Computed properties of Zr2Sn2FeNi (P4212)

This crystal was derived from Ta4FeCo (I422) by making a 1 + 1 superlattice of Ta and Zr (001) planes, then replacing Ta by Sn, then replacing Co by Ni.

We optimised the atoms and lattice with plane-wave PBEsol in VASP, keeping the symmetry. We then ran r2SCAN (VASP) on the result. For comparison we relaxed it with the machine-learned potential PET-OMat-S.

Computing times, on virtual CPUs of a shared Intel Xeon server
Method | k-points | One run
PBEsol (VASP) | 6×5×5 | not given
r2SCAN (VASP) | 6×5×5 | not given
PET-OMat-S | n/a | under 1 s on 1 CPU
PBEsol+DMFT (w2dynamics) | 8×6×6 | 12 min on 8 CPUs
One run is the wall time to compute the 12-atom cell from scratch, at fixed geometry with those k-points, plus any analysis of its bands, orbitals and charges, which differs between methods. DMFT's k-points and times are for primitive cells, which can have fewer atoms, and one run covers its bands and all the iterations of its loop.

The properties listed below are for a state with no moment on Fe or Ni. The density of states is a broadened average over interpolated bands, and can be 20% or more from the value at the Fermi level itself.

Tetragonal, P4212 (No. 90), with a = 6.498 Å, c = 4.927 Å
Fe 2c (0, 1/2, 0.279)
Ni 2c (1/2, 0, 0.254)
Zr 4e (0.330, 0.330, 0)
Sn 4f (0.154, 0.154, 1/2)

At 0 K, PET-OMat-S finds no imaginary vibration in a supercell of 24 atoms.

Formation energy (eV/atom): PBEsol gives −0.455, PET-OMat-S gives −0.407
Volume per atom (Å³): PBEsol gives 17.34, PET-OMat-S gives 18.12
Bulk modulus (GPa): PET-OMat-S gives 114
Density of states within 0.4 eV of E_F (states/eV per atom): PBEsol gives 0.82, r2SCAN gives 0.70

It has no band gap in PBEsol, and the states at the Fermi level are mainly Fe d and Zr d. Dynamical mean-field theory (PBEsol+DMFT in w2dynamics; U = 6.6 eV and J = 0.82 eV on Fe d; U = 8.5 eV and J = 0.93 eV on Ni d) describes the paramagnet at 600 K. Such results depend on U and J. The paramagnet is a Fermi liquid. It has a mass enhancement of 1.4 and no large unscreened d moment.